Relaxed structures: Co3Al4

The amount of Ni in Co3Al4 was varied, by putting it in place of one Co atom (site 3 of 3) in cells of 28 and 14 atoms. In each cell the atoms and the lattice relaxed.

Ni substituting for Co (site 3 of 3) in Co3Al4 (R3m), 8.33% Ni, spin-polarized, relaxed in PBEsol:
{"group": "R3m", "cell": {"a": 5.405, "c": 42.701}, "sites": [["Al", "3a", 0, 0, 0.0706], ["Al", "3a", 0, 0, 0.2145], ["Al", "3a", 0, 0, 0.4918], ["Al", "3a", 0, 0, 0.9364], ["Al", "9b", 0.0001, 0.5001, 0.2142], ["Al", "9b", 0.0024, 0.5012, 0.0703], ["Al", "9b", 0.1667, 0.3334, 0.2698], ["Al", "9b", 0.1671, 0.3343, 0.8253], ["Co", "3a", 0, 0, 0.3573], ["Co", "3a", 0, 0, 0.6479], ["Co", "9b", 0.0004, 0.5002, 0.3576], ["Co", "9b", 0.0009, 0.5004, 0.6479], ["Co", "9b", 0.1668, 0.3337, 0.1149], ["Ni", "3a", 0, 0, 0.7815]]}

Ni substituting for Co (site 3 of 3) in Co3Al4 (R3m), 16.7% Ni, spin-polarized, relaxed in PBEsol:
14
Lattice="-1.35 2.3382 0 1.35 2.3382 0 -1.35 0.7794 -28.6417" pbc="T T T"
Al 0 3.118 -28.267
Co -1.35 3.897 -26.411
Al -1.35 2.338 -24.517
Co 0 3.118 -22.532
Co -1.35 3.897 -20.697
Al -1.35 2.338 -18.778
Al 0 3.118 -16.375
Al 0 1.559 -13.974
Ni -1.35 2.338 -12.08
Al 0 3.118 -10.155
Co 0 1.559 -8.194
Co -1.35 2.338 -6.357
Al 0 3.118 -4.44
Al 0 1.559 -2.038
